Relaxed structures: SrTa2V2O11

In SrTa2V2O11, one O atom in 22 (site 7 of 8) was replaced by S or Se. All runs used one cell of 32 atoms, in which the atoms and the lattice relaxed.

Se substituting for O (site 7 of 8) in SrTa2V2O11 (Cm), 1 in 22, relaxed in HSE06:
32
Lattice="-0.0848 -5.467 0.027 -1.5342 2.756 -9.4751 9.6211 0.1448 -0.048" pbc="T T T"
Sr 7.46 -2.342 -9.453
O 0.864 1.849 -9.154
O 5.926 -0.126 -9.064
Se 2.568 -1.529 -7.808
V 0.859 -3.027 -7.627
V 5.955 0.265 -7.479
O 6.87 1.728 -7.312
O -0.681 -2.423 -7.162
O 4.318 0.598 -7.002
O 6.619 -1.053 -6.646
O 1.644 1.271 -6.625
Ta 7.556 -2.635 -5.706
Ta 2.903 0.136 -5.632
O 8.595 1.313 -5.112
O 3.865 -1.321 -4.843
O 1.338 -0.482 -4.715
O 6.04 -2.965 -4.616
O 8.407 -1.392 -4.55
O 3.484 -4.06 -4.405
Ta -0.247 -0.048 -3.798
Ta 4.442 -2.595 -3.606
O 0.603 -3.859 -3
O 5.366 -1.072 -2.56
O 7.852 0.515 -2.523
O 2.954 -2.424 -2.253
O 0.368 -1.136 -2.152
O 5.26 -3.733 -2.059
V 1.218 -2.667 -1.963
V 6.261 0.277 -1.957
O 0.904 -3.246 -0.49
O 6.458 -0.093 -0.381
Sr 4.758 -2.011 -0.18

Se substituting for O (site 7 of 8) in SrTa2V2O11 (Cm), 1 in 22, relaxed in PBEsol:
32
Lattice="-0.08 -5.4471 0.0312 -1.5288 2.7553 -9.3344 9.6181 0.1358 -0.0548" pbc="T T T"
Sr 7.47 -2.317 -9.316
O 0.811 1.878 -9.115
O 5.92 -0.141 -9.009
Se 2.626 -1.578 -7.722
V 0.856 -3.006 -7.557
V 5.949 0.268 -7.412
O 6.893 1.724 -7.254
O -0.668 -2.366 -7.049
O 4.302 0.628 -6.951
O 6.604 -1.062 -6.557
O 1.619 1.194 -6.614
Ta 7.56 -2.628 -5.631
Ta 2.894 0.119 -5.575
O 8.617 1.292 -5.069
O 3.901 -1.317 -4.801
O 1.347 -0.516 -4.641
O 6.044 -3.008 -4.543
O 8.391 -1.399 -4.445
O 3.457 -4.04 -4.342
Ta -0.235 -0.034 -3.72
Ta 4.451 -2.593 -3.54
O 0.623 -3.835 -2.935
O 5.377 -1.064 -2.52
O 7.871 0.555 -2.463
O 2.97 -2.396 -2.189
O 0.359 -1.11 -2.064
O 5.249 -3.704 -1.975
V 1.233 -2.636 -1.876
V 6.271 0.288 -1.898
O 0.917 -3.246 -0.393
O 6.475 -0.111 -0.31
Sr 4.752 -1.975 -0.14

Se substituting for O (site 7 of 8) in SrTa2V2O11 (Cm), 1 in 22, relaxed in r2SCAN:
32
Lattice="-0.0846 -5.4332 0.03 -1.5209 2.7444 -9.411 9.6166 0.1436 -0.0607" pbc="T T T"
Sr 7.501 -2.355 -9.408
O 0.761 1.858 -9.13
O 5.91 -0.139 -9.04
Se 2.616 -1.569 -7.797
V 0.84 -2.989 -7.587
V 5.943 0.276 -7.447
O 6.9 1.723 -7.303
O -0.67 -2.33 -7.072
O 4.298 0.653 -6.978
O 6.58 -1.049 -6.57
O 1.607 1.215 -6.619
Ta 7.55 -2.614 -5.665
Ta 2.896 0.132 -5.609
O 8.623 1.283 -5.135
O 3.911 -1.314 -4.855
O 1.349 -0.545 -4.69
O 6.038 -3.034 -4.585
O 8.374 -1.402 -4.463
O 3.437 -4.032 -4.357
Ta -0.227 -0.039 -3.775
Ta 4.454 -2.578 -3.585
O 0.652 -3.828 -3.009
O 5.402 -1.052 -2.583
O 7.89 0.589 -2.513
O 2.98 -2.362 -2.22
O 0.367 -1.115 -2.109
O 5.251 -3.691 -2.008
V 1.242 -2.638 -1.929
V 6.294 0.299 -1.948
O 0.919 -3.254 -0.454
O 6.504 -0.113 -0.368
Sr 4.742 -1.951 -0.16
